Relaxed structures: As2Te3

In a sheet of As2Te3, one As atom in 12 (6-fold site) was replaced by Si, S or Se. All runs used one cell of 30 atoms, in which the atoms and the in-plane lattice relaxed.

A sheet of As2Te3, relaxed in PBEsol:
30
Lattice="11.9324 0 0 0 10.0103 0 0 0 19.2421" pbc="T T F"
Te 0 2.757 6.643
Te 3.977 2.757 6.643
Te 7.955 2.757 6.643
Te 1.989 9.527 7.83
Te 5.966 9.527 7.83
Te 9.944 9.527 7.83
As 1.989 4.164 7.882
As 5.966 4.164 7.882
As 9.944 4.164 7.882
As 0 1.086 8.999
As 3.977 1.086 8.999
As 7.955 1.086 8.999
Te 0 6.35 9.06
Te 3.977 6.35 9.06
Te 7.955 6.35 9.06
Te 1.989 2.874 10.182
Te 5.966 2.874 10.182
Te 9.944 2.874 10.182
As 1.989 8.138 10.244
As 5.966 8.138 10.244
As 9.944 8.138 10.244
As 0 5.061 11.36
As 3.977 5.061 11.36
As 7.955 5.061 11.36
Te 0 9.708 11.412
Te 3.977 9.708 11.412
Te 7.955 9.708 11.412
Te 1.989 6.468 12.599
Te 5.966 6.468 12.599
Te 9.944 6.468 12.599

Si substituting for As (6-fold site) in a sheet of As2Te3, 1 in 12, relaxed in PBEsol:
30
Lattice="11.8692 0 0 0 9.8992 0 0 0 19.2421" pbc="T T F"
Te 3.95 2.729 6.604
Te 7.919 2.729 6.604
Te 0 2.6 6.692
As 1.96 4.118 7.845
As 9.91 4.118 7.845
As 5.935 4.151 7.835
Te 5.935 9.371 7.805
Te 1.89 9.434 7.854
Te 9.98 9.434 7.854
As 3.948 1.066 8.946
As 7.921 1.066 8.946
Si 0 1.098 8.998
Te 0 6.251 9.113
Te 3.939 6.263 9.083
Te 7.931 6.263 9.083
Te 1.915 2.783 10.134
Te 5.935 2.845 10.124
Te 9.954 2.783 10.134
As 1.962 8.085 10.275
As 5.935 8.056 10.25
As 9.907 8.085 10.275
As 0 4.988 11.427
As 3.94 4.993 11.393
As 7.929 4.993 11.393
Te 3.963 9.644 11.405
Te 7.906 9.644 11.405
Te 0 9.715 11.408
Te 1.978 6.41 12.646
Te 5.935 6.403 12.611
Te 9.891 6.41 12.646

S substituting for As (6-fold site) in a sheet of As2Te3, 1 in 12, spin-polarized, relaxed in PBEsol:
30
Lattice="12.0287 0 0 0 9.9768 0 0 0 19.2421" pbc="T T F"
Te 4 2.741 6.665
Te 8.029 2.741 6.665
Te 0 2.64 6.757
Te 6.014 9.518 7.822
As 1.981 4.119 7.905
As 6.014 4.133 7.878
As 10.047 4.119 7.905
Te 2.03 9.564 7.864
Te 9.999 9.564 7.864
As 4.018 1.087 9.026
As 8.011 1.087 9.026
Te 0 6.345 9.028
Te 4.008 6.356 9.022
Te 8.021 6.356 9.022
S 0 1.041 9.094
Te 1.999 2.849 10.202
Te 10.03 2.849 10.202
Te 6.014 2.899 10.199
As 2.028 8.118 10.213
As 6.014 8.093 10.232
As 10 8.118 10.213
As 3.961 5.045 11.32
As 8.068 5.045 11.32
As 0 5.076 11.347
Te 0 9.733 11.313
Te 4.01 9.654 11.414
Te 8.018 9.654 11.414
Te 6.014 6.393 12.54
Te 1.972 6.447 12.58
Te 10.057 6.447 12.58

Se substituting for As (6-fold site) in a sheet of As2Te3, 1 in 12, relaxed in PBEsol:
30
Lattice="12.1393 0 0 0 9.9929 0 0 0 19.2421" pbc="T T F"
Te 0 2.715 6.698
Te 4.048 2.729 6.666
Te 8.091 2.729 6.666
Te 6.07 9.547 7.826
Te 2.062 9.558 7.845
Te 10.077 9.558 7.845
As 2.036 4.1 7.871
As 6.07 4.091 7.855
As 10.104 4.1 7.871
As 4.072 1.088 9.036
As 8.067 1.088 9.036
Te 4.049 6.365 9.041
Te 8.09 6.365 9.041
Se 0 1.052 9.059
Te 0 6.353 9.05
Te 2.034 2.856 10.183
Te 6.07 2.879 10.187
Te 10.106 2.856 10.183
As 2.05 8.112 10.214
As 6.07 8.131 10.214
As 10.089 8.112 10.214
As 0 5.118 11.363
As 4.033 5.125 11.36
As 8.106 5.125 11.36
Te 0 9.626 11.41
Te 4.054 9.643 11.414
Te 8.086 9.643 11.414
Te 2.003 6.491 12.574
Te 6.07 6.459 12.561
Te 10.137 6.491 12.574
